Tetragonal In2CoNi9 from first principles

This crystal was derived from Mn2CoNi9 (P4/mmm) by replacing Mn by In.

VASP relaxed the cell in r2SCAN, with PBE PAW potentials (Co, Ni, In_d), a 500 eV cutoff, Gaussian smearing of 0.1 eV. A copy was also relaxed with PBEsol (VASP) and the machine-learned potential MACE-MPA-0.

Computing times, on virtual CPUs of a shared Intel Xeon server
Method | k-points | One run
r2SCAN (VASP) | 9×9×3 | not given
r2SCAN (GPAW) | 9×9×3 | 17 min on 8 CPUs
PBEsol (VASP) | 9×9×3 | not given
MACE-MPA-0 | n/a | under 1 s on 1 CPU
PBEsol+DMFT (w2dynamics) | 10×10×4 | not given
One run is the wall time to compute the 12-atom cell from scratch, at fixed geometry with those k-points, plus any analysis of its bands, orbitals and charges, which differs between methods. DMFT's k-points and times are for primitive cells, which can have fewer atoms, and one run covers its bands and all the iterations of its loop.

r2SCAN tends to overstate a metal's moments. The density of states is a broadened average over interpolated bands, and can be 20% or more from the value at the Fermi level itself. The spins were started parallel, and another order may lie lower.

Tetragonal, P4/mmm (No. 123), with a = 3.643 Å, c = 10.863 Å
In 2g (0, 0, 0.3264)
Co 1a (0, 0, 0)
Ni 1c (1/2, 1/2, 0), 2e (0, 1/2, 1/2), 2h (1/2, 1/2, 0.3270), 4i (0, 1/2, 0.1492)

At 0 K, MACE-MPA-0 finds no imaginary vibration in a supercell of 48 atoms.

Property | r2SCAN | PBEsol | MACE-MPA-0
Formation energy (eV/atom) | −0.027 | −0.040 | −0.019
Spin moment per atom (μB) | 0.53 | 0.43 | n/a
Volume per atom (Å³) | 12.02 | 11.80 | 12.34
Bulk modulus (GPa) | n/a | n/a | 168
Density of states within 0.4 eV of E_F (states/eV per atom) | 0.86 | 1.15 | n/a

It has no band gap in r2SCAN, and the states at the Fermi level are mainly Ni d. Dynamical mean-field theory (PBEsol+DMFT in w2dynamics; U = 7.3 eV and J = 0.88 eV on Co d; U = 8.5 eV and J = 0.93 eV on Ni d) describes the paramagnet at 600 K. Such results depend on U and J. The paramagnet is a metal whose quasiparticles are damped, so its mass enhancement is rough. It has a mass enhancement of 2.6 and unscreened d moments of up to 1.4 μB.